Relaxed structures: Fe4Pt

In Fe4Pt, one Pt atom in 5 was replaced by Co, Zn or Ga. All runs used one cell of 25 atoms, in which the atoms and the lattice relaxed.

Co substituting for Pt in Fe4Pt (I4/m), 1 in 5, spin-polarized, relaxed in r2SCAN:
{"group": "I4/m", "cell": {"a": 6.544, "c": 14.54}, "sites": [["Co", "2a", 0, 0, 0], ["Fe", "8h", 0.1037, 0.6888, 0.5], ["Fe", "16i", 0.1029, 0.6989, 0.0974], ["Fe", "16i", 0.1046, 0.6886, 0.3009], ["Pt", "4e", 0, 0, 0.2013], ["Pt", "4e", 0, 0, 0.4004]]}

Co substituting for Pt in Fe4Pt (I4/m), 1 in 5, spin-polarized, relaxed in PBEsol:
{"group": "I4/m", "cell": {"a": 6.461, "c": 14.305}, "sites": [["Co", "2a", 0, 0, 0], ["Fe", "8h", 0.1059, 0.6866, 0.5], ["Fe", "16i", 0.1051, 0.696, 0.0971], ["Fe", "16i", 0.1071, 0.6862, 0.3008], ["Pt", "4e", 0, 0, 0.2004], ["Pt", "4e", 0, 0, 0.4001]]}

Zn substituting for Pt in Fe4Pt (I4/m), 1 in 5, spin-polarized, relaxed in r2SCAN:
{"group": "I4/m", "cell": {"a": 6.54, "c": 14.667}, "sites": [["Fe", "8h", 0.1069, 0.6883, 0.5], ["Fe", "16i", 0.1035, 0.6939, 0.0991], ["Fe", "16i", 0.1052, 0.6894, 0.3007], ["Pt", "4e", 0, 0, 0.2018], ["Pt", "4e", 0, 0, 0.401], ["Zn", "2a", 0, 0, 0]]}

Zn substituting for Pt in Fe4Pt (I4/m), 1 in 5, spin-polarized, relaxed in PBEsol:
{"group": "I4/m", "cell": {"a": 6.458, "c": 14.405}, "sites": [["Fe", "8h", 0.1086, 0.6857, 0.5], ["Fe", "16i", 0.1054, 0.6912, 0.099], ["Fe", "16i", 0.1066, 0.6871, 0.3009], ["Pt", "4e", 0, 0, 0.2013], ["Pt", "4e", 0, 0, 0.4009], ["Zn", "2a", 0, 0, 0]]}

Ga substituting for Pt in Fe4Pt (I4/m), 1 in 5, spin-polarized, relaxed in r2SCAN:
{"group": "I4/m", "cell": {"a": 6.541, "c": 14.678}, "sites": [["Fe", "8h", 0.1081, 0.6877, 0.5], ["Fe", "16i", 0.1039, 0.6931, 0.0997], ["Fe", "16i", 0.1049, 0.6893, 0.3009], ["Ga", "2a", 0, 0, 0], ["Pt", "4e", 0, 0, 0.2026], ["Pt", "4e", 0, 0, 0.4014]]}

Ga substituting for Pt in Fe4Pt (I4/m), 1 in 5, spin-polarized, relaxed in PBEsol:
{"group": "I4/m", "cell": {"a": 6.458, "c": 14.407}, "sites": [["Fe", "8h", 0.109, 0.6855, 0.5], ["Fe", "16i", 0.1056, 0.6911, 0.0992], ["Fe", "16i", 0.1062, 0.6866, 0.301], ["Ga", "2a", 0, 0, 0], ["Pt", "4e", 0, 0, 0.2021], ["Pt", "4e", 0, 0, 0.4009]]}
